Relaxed structures: InGa3PSb3

In InGa3PSb3, a fraction x of the P atoms was replaced by As. Every composition used one cell of 16 atoms with 2 of these sites, and the atoms and the lattice relaxed.

InGa3PSb3 (Amm2), relaxed in HSE06 (VASP):
{"group": "Amm2", "cell": {"a": 4.299, "b": 8.565, "c": 12.173}, "sites": [["Ga", "2a", 0, 0, 0.9999], ["Ga", "4e", 0.5, 0.2346, 0.7438], ["In", "2a", 0, 0, 0.5131], ["P", "2b", 0.5, 0, 0.6336], ["Sb", "2b", 0.5, 0, 0.1251], ["Sb", "4d", 0, 0.2424, 0.8704]]}

In2Ga6AsPSb6 (Imm2), relaxed in PBEsol (VASP):
{"group": "Imm2", "cell": {"a": 8.575, "b": 8.603, "c": 12.18}, "sites": [["As", "2a", 0, 0, 0.6332], ["Ga", "4c", 0.2346, 0.5, 0.7435], ["Ga", "4c", 0.24, 0, 0.746], ["Ga", "4d", 0, 0.2495, 0], ["In", "4d", 0, 0.2548, 0.5112], ["P", "2b", 0, 0.5, 0.634], ["Sb", "2a", 0, 0, 0.1254], ["Sb", "2b", 0, 0.5, 0.1249], ["Sb", "8e", 0.2422, 0.2504, 0.8703]]}

In2Ga6AsPSb6 (Imm2), relaxed in r2SCAN (VASP):
{"group": "Imm2", "cell": {"a": 8.609, "b": 8.632, "c": 12.22}, "sites": [["As", "2a", 0, 0, 0.6335], ["Ga", "4c", 0.2346, 0.5, 0.7436], ["Ga", "4c", 0.2398, 0, 0.746], ["Ga", "4d", 0, 0.2496, 0.9998], ["In", "4d", 0, 0.2545, 0.5111], ["P", "2b", 0, 0.5, 0.6342], ["Sb", "2a", 0, 0, 0.1252], ["Sb", "2b", 0, 0.5, 0.1248], ["Sb", "8e", 0.2419, 0.2503, 0.8703]]}

InGa3AsSb3 (Amm2), relaxed in HSE06 (VASP):
{"group": "Amm2", "cell": {"a": 4.336, "b": 8.65, "c": 12.278}, "sites": [["As", "2b", 0.5, 0, 0.6336], ["Ga", "2a", 0, 0, 0.9997], ["Ga", "4e", 0.5, 0.2403, 0.746], ["In", "2a", 0, 0, 0.5089], ["Sb", "2b", 0.5, 0, 0.1247], ["Sb", "4d", 0, 0.2422, 0.8706]]}

InGa3AsSb3 (Amm2), relaxed in PBEsol (VASP):
{"group": "Amm2", "cell": {"a": 4.32, "b": 8.622, "c": 12.236}, "sites": [["As", "2b", 0.5, 0, 0.6337], ["Ga", "2a", 0, 0, 0.9999], ["Ga", "4e", 0.5, 0.2403, 0.7459], ["In", "2a", 0, 0, 0.5088], ["Sb", "2b", 0.5, 0, 0.1249], ["Sb", "4d", 0, 0.2421, 0.8704]]}
